Relaxed structures: Sc2HfN3

In Sc2HfN3, every Hf atom was replaced by Ti or Zr. Each began in the structure of Sc2HfN3, and the atoms and the lattice relaxed within its symmetry.

Sc2HfN3 (P-3m1), relaxed in rMS-RPBEl (VASP):
{"group": "P-3m1", "cell": {"a": 3.198, "c": 7.855}, "sites": [["Hf", "1a", 0, 0, 0], ["N", "1b", 0, 0, 0.5], ["N", "2d", "1/3", "2/3", 0.8382], ["Sc", "2d", "1/3", "2/3", 0.3359]]}

Sc2TiN3 (P-3m1), relaxed in r2SCAN (our DFT code):
{"group": "P-3m1", "cell": {"a": 3.103, "c": 7.648}, "sites": [["N", "1b", 0, 0, 0.5], ["N", "2d", "1/3", "2/3", 0.8447], ["Sc", "2d", "1/3", "2/3", 0.3301], ["Ti", "1a", 0, 0, 0]]}

Sc2TiN3 (P-3m1), relaxed in r2SCAN+SOC (our DFT code):
{"group": "P-3m1", "cell": {"a": 3.103, "c": 7.648}, "sites": [["N", "1b", 0, 0, 0.5], ["N", "2d", "1/3", "2/3", 0.8447], ["Sc", "2d", "1/3", "2/3", 0.3301], ["Ti", "1a", 0, 0, 0]]}

Sc2TiN3 (P-3m1), relaxed in rMS-RPBEl (VASP):
{"group": "P-3m1", "cell": {"a": 3.126, "c": 7.708}, "sites": [["N", "1b", 0, 0, 0.5], ["N", "2d", "1/3", "2/3", 0.8451], ["Sc", "2d", "1/3", "2/3", 0.3299], ["Ti", "1a", 0, 0, 0]]}

Sc2ZrN3 (P-3m1), relaxed in rMS-RPBEl (VASP):
{"group": "P-3m1", "cell": {"a": 3.218, "c": 7.899}, "sites": [["N", "1b", 0, 0, 0.5], ["N", "2d", "1/3", "2/3", 0.8331], ["Sc", "2d", "1/3", "2/3", 0.3363], ["Zr", "1a", 0, 0, 0]]}

Sc2TiN3 (P-3m1), held on the lattice of Sc2HfN3, relaxed in r2SCAN+SOC (our DFT code):
{"group": "P-3m1", "cell": {"a": 3.184, "c": 7.807}, "sites": [["N", "1b", 0, 0, 0.5], ["N", "2d", "1/3", "2/3", 0.8449], ["Sc", "2d", "1/3", "2/3", 0.3302], ["Ti", "1a", 0, 0, 0]]}

Sc2TiN3 (P-3m1), held on the lattice of Sc2HfN3, relaxed in rMS-RPBEl (VASP):
{"group": "P-3m1", "cell": {"a": 3.198, "c": 7.855}, "sites": [["N", "1b", 0, 0, 0.5], ["N", "2d", "1/3", "2/3", 0.8451], ["Sc", "2d", "1/3", "2/3", 0.3301], ["Ti", "1a", 0, 0, 0]]}
